Computed properties of LaCu4Ni (Cmmm)

This crystal was built from LaNi5 (P6/mmm) by replacing 80% of the Ni by Cu in an ordered pattern.

GPAW relaxed the cell in PBEsol, with GPAW's PBE PAW data sets, plane waves to 600 eV, Gaussian smearing of 0.1 eV. A copy was also relaxed with the machine-learned potential PET-OMat-S and optB86b-vdW (VASP).

Computing times, on virtual CPUs of a shared server
Method | k-points | One run
PBEsol (GPAW) | 9×9×9 | 1.9 min on 6 CPUs
optB86b-vdW (VASP) | 9×9×9 | not given
SCAN (VASP) | 9×9×9 | not given
PET-OMat-S | n/a | under 1 s on 1 CPU
One run is the wall time to compute the 6-atom cell from scratch, at fixed geometry with those k-points, plus any analysis of its bands, orbitals and charges, which differs between methods.

The density of states is a broadened average over interpolated bands, and can be 20% or more from the value at the Fermi level itself. The properties listed below are for a state with no moment on Ni.

The crystal is orthorhombic (Cmmm). Its primitive cell in extended XYZ format, in Å:
6
Lattice="5.0834 -0.0072 0 -2.5479 4.3988 0 0 0 3.9945" pbc="T T T"
Cu -1.274 2.199 1.997
Cu 0.02 2.916 0
Cu 2.516 1.475 0
Cu 2.542 -0.004 1.997
Ni 1.268 2.196 1.997
La 0 0 0

Formation energy (eV/atom): PBEsol gives −0.181, PET-OMat-S gives −0.195, optB86b-vdW gives −0.201
Volume per atom (Å³): PBEsol gives 14.87, PET-OMat-S gives 15.44, optB86b-vdW gives 15.20
Bulk modulus (GPa): PET-OMat-S gives 104
Density of states within 0.4 eV of E_F (states/eV per atom): PBEsol gives 0.53, optB86b-vdW gives 0.55

It has no band gap in PBEsol.

At 0 K, PET-OMat-S finds no imaginary vibration in a supercell of 48 atoms. Its PBEsol energy of mixing from LaNi5 and LaCu5 in the P6/mmm structure is −19 meV/atom.